Crystal record: TiAg2F8 (P-3m1)

The starting structure is a calculated one from the Alexandria database (agm005868478).

Method
Structure relaxed by r2SCAN in the program VASP. Relaxed separately: PBEsol (Quantum ESPRESSO), the machine-learned potential SevenNet-0 and mBEEF (VASP).

Computing times, on virtual CPUs of a shared Intel Xeon server
Method | k-points | One run
r2SCAN (VASP) | 6×6×8 | not given
r2SCAN (GPAW) | 6×6×8 | 3.1 min on 8 CPUs
PBEsol (Quantum ESPRESSO) | 6×6×8 | not given
rSCAN (GPAW) | 6×6×8 | 3.9 min on 6 CPUs
r2SCAN+SOC (VASP) | 6×6×8 | not given
mBEEF (VASP) | 6×6×8 | not given
HSE12s (VASP) | 3×3×4 | not given
SevenNet-0 | n/a | under 1 s on 1 CPU
One run is the wall time to compute the 11-atom cell from scratch, at fixed geometry with those k-points, plus any analysis of its bands, orbitals and charges, which differs between methods.

A machine-learned potential finds that this structure, once disturbed, distorts and gains at least 13 meV per atom. mBEEF is a meta-GGA that was fitted to molecules, solids and adsorption together. The density of states is a broadened average over interpolated bands, and can be 20% or more from the value at the Fermi level itself.

Structure
The crystal is trigonal (P-3m1). Its primitive cell in POSCAR format:
TiAg2F8
1.0
6.5339 0 0
-3.267 5.6585 0
0 0 4.1435
F Ti Ag
8 1 2
Direct
0.3333 0.6667 0.7482
0.6667 0.3333 0.2518
0.1387 0.8613 0.247
0.8613 0.1387 0.753
0.1387 0.2775 0.247
0.8613 0.7225 0.753
0.7225 0.8613 0.247
0.2775 0.1387 0.753
0 0 0
0.3333 0.6667 0.2479
0.6667 0.3333 0.7521

Properties
Property | r2SCAN | PBEsol | SevenNet-0 | mBEEF
Formation energy (eV/atom) | −2.308 | −2.072 | −2.056 | −2.308
Volume per atom (Å³) | 13.93 | 13.90 | 14.70 | 14.23
Density of states within 0.4 eV of E_F (states/eV per atom) | 0.14 | 0.19 | n/a | 0.13

It has no band gap in r2SCAN, and the states at the Fermi level are mainly Ag d and F p. Local-orbital BLYP in the program SIESTA disagrees on the density of states within 0.4 eV of E_F, giving 0.47 states/eV per atom. The hybrid HSE06 in the program VASP has no result, as it failed a test of convergence.

Stability
At 0 K, SevenNet-0 finds it unstable against strain.